Relaxed structures: VCuGa2

In VCuGa2, one Cu atom in 8 was replaced by Pd or Ag. All runs used one cell of 32 atoms, in which the atoms and the lattice relaxed.

VCuGa2 (P4/mmm), relaxed in HSE06:
{"group": "P4/mmm", "cell": {"a": 3.862, "c": 3.607}, "sites": [["Cu", "1c", 0.5, 0.5, 0], ["Ga", "2e", 0, 0.5, 0.5], ["V", "1a", 0, 0, 0]]}

Pd substituting for Cu in VCuGa2 (P4/mmm), 1 in 8, relaxed in r2SCAN:
{"group": "I4/mmm", "cell": {"a": 7.725, "c": 14.432}, "sites": [["Cu", "2a", 0, 0, 0], ["Cu", "4c", 0, 0.5, 0], ["Cu", "4d", 0, 0.5, 0.25], ["Cu", "4e", 0, 0, 0.2523], ["Ga", "16n", 0, 0.2498, 0.1261], ["Ga", "16n", 0, 0.2514, 0.3759], ["Pd", "2b", 0, 0, 0.5], ["V", "8f", 0.25, 0.25, 0.25], ["V", "8h", 0.2428, 0.2428, 0]]}

Pd substituting for Cu in VCuGa2 (P4/mmm), 1 in 8, relaxed in PBEsol:
{"group": "I4/mmm", "cell": {"a": 7.698, "c": 14.347}, "sites": [["Cu", "2b", 0, 0, 0.5], ["Cu", "4c", 0, 0.5, 0], ["Cu", "4d", 0, 0.5, 0.25], ["Cu", "4e", 0, 0, 0.2475], ["Ga", "16n", 0, 0.2497, 0.3738], ["Ga", "16n", 0, 0.2515, 0.124], ["Pd", "2a", 0, 0, 0], ["V", "8f", 0.25, 0.25, 0.25], ["V", "8h", 0.2425, 0.2425, 0.5]]}

Pd substituting for Cu in VCuGa2 (P4/mmm), 1 in 8, relaxed in HSE06:
{"group": "I4/mmm", "cell": {"a": 7.764, "c": 14.401}, "sites": [["Cu", "2a", 0, 0, 0], ["Cu", "4c", 0, 0.5, 0], ["Cu", "4d", 0, 0.5, 0.25], ["Cu", "4e", 0, 0, 0.2519], ["Ga", "16n", 0, 0.2498, 0.1259], ["Ga", "16n", 0, 0.2507, 0.376], ["Pd", "2b", 0, 0, 0.5], ["V", "8f", 0.25, 0.25, 0.25], ["V", "8h", 0.2435, 0.2435, 0]]}

Ag substituting for Cu in VCuGa2 (P4/mmm), 1 in 8, relaxed in r2SCAN:
{"group": "I4/mmm", "cell": {"a": 7.731, "c": 14.501}, "sites": [["Ag", "2b", 0, 0, 0.5], ["Cu", "2a", 0, 0, 0], ["Cu", "4c", 0, 0.5, 0], ["Cu", "4d", 0, 0.5, 0.25], ["Cu", "4e", 0, 0, 0.2517], ["Ga", "16n", 0, 0.2487, 0.1255], ["Ga", "16n", 0, 0.2556, 0.3734], ["V", "8f", 0.25, 0.25, 0.25], ["V", "8h", 0.2452, 0.2452, 0]]}

Ag substituting for Cu in VCuGa2 (P4/mmm), 1 in 8, relaxed in PBEsol:
{"group": "I4/mmm", "cell": {"a": 7.704, "c": 14.406}, "sites": [["Ag", "2a", 0, 0, 0], ["Cu", "2b", 0, 0, 0.5], ["Cu", "4c", 0, 0.5, 0], ["Cu", "4d", 0, 0.5, 0.25], ["Cu", "4e", 0, 0, 0.2481], ["Ga", "16n", 0, 0.2486, 0.3743], ["Ga", "16n", 0, 0.2555, 0.1264], ["V", "8f", 0.25, 0.25, 0.25], ["V", "8h", 0.2449, 0.2449, 0.5]]}

Ag substituting for Cu in VCuGa2 (P4/mmm), 1 in 8, relaxed in HSE06:
{"group": "I4/mmm", "cell": {"a": 7.769, "c": 14.475}, "sites": [["Ag", "2b", 0, 0, 0.5], ["Cu", "2a", 0, 0, 0], ["Cu", "4c", 0, 0.5, 0], ["Cu", "4d", 0, 0.5, 0.25], ["Cu", "4e", 0, 0, 0.2515], ["Ga", "16n", 0, 0.2487, 0.1253], ["Ga", "16n", 0, 0.255, 0.3734], ["V", "8f", 0.25, 0.25, 0.25], ["V", "8h", 0.2456, 0.2456, 0]]}
